Relaxed structures: BaPd2PAs

In BaPd2PAs, a fraction x of the As atoms was replaced by Sb. Every composition used one cell of 10 atoms with 2 of these sites, and the atoms and the lattice relaxed.

BaPd2PSb (P4mm), relaxed in PBE (GPAW):
{"group": "P4mm", "cell": {"a": 4.414, "c": 6.106}, "sites": [["Ba", "1a", 0, 0, 0.9696], ["P", "1b", 0.5, 0.5, 0.7075], ["Pd", "2c", 0, 0.5, 0.5306], ["Sb", "1b", 0.5, 0.5, 0.2616]]}
